Relaxed structures: Ga3BAs4

One point defect at a time was put into Ga3BAs4: As-on-B antisite; B interstitial; H interstitial. The perfect cell has 32 atoms. Its lattice was held, and the atoms relaxed.

A neutral As-on-B antisite in Ga3BAs4 (P-43m), 32-atom cell, relaxed in PBE (GPAW):
{"group": "I-43m", "cell": {"a": 11.061}, "sites": [["As", "2a", 0, 0, 0], ["As", "8c", 0.136, 0.136, 0.864], ["As", "24g", 0.1106, 0.1106, 0.3864], ["B", "6b", 0, 0, 0.5], ["Ga", "24g", 0.0014, 0.2569, 0.2569]]}

A neutral B interstitial in Ga3BAs4 (P-43m), 32-atom cell, relaxed in PBE (GPAW):
{"group": "I-42m", "cell": {"a": 11.061, "c": 11.061}, "sites": [["As", "8i", 0.1169, 0.1169, 0.8934], ["As", "8i", 0.1192, 0.1192, 0.3567], ["As", "16j", 0.107, 0.3827, 0.6106], ["B", "2a", 0, 0, 0], ["B", "4c", 0, 0.5, 0], ["B", "4e", 0, 0, 0.428], ["Ga", "8i", 0.2429, 0.2429, 0.5002], ["Ga", "16j", 0.0021, 0.2576, 0.7647]]}

A neutral H interstitial in Ga3BAs4 (P-43m), 32-atom cell, spin-polarized, relaxed in PBE (GPAW):
{"group": "R3m", "cell": {"a": 15.643, "c": 9.579}, "sites": [["As", "3a", 0, 0, 0.062], ["As", "9b", 0.0008, 0.5004, 0.9726], ["As", "9b", 0.0764, 0.1529, 0.6605], ["As", "9b", 0.1869, 0.0934, 0.3428], ["As", "18c", 0.0155, 0.2574, 0.0012], ["B", "3a", 0, 0, 0.7154], ["B", "9b", 0.0024, 0.5012, 0.7495], ["Ga", "9b", 0.0836, 0.1673, 0.407], ["Ga", "9b", 0.1765, 0.0883, 0.0896], ["Ga", "18c", 0.0003, 0.2497, 0.7424], ["H", "3a", 0, 0, 0.8446]]}
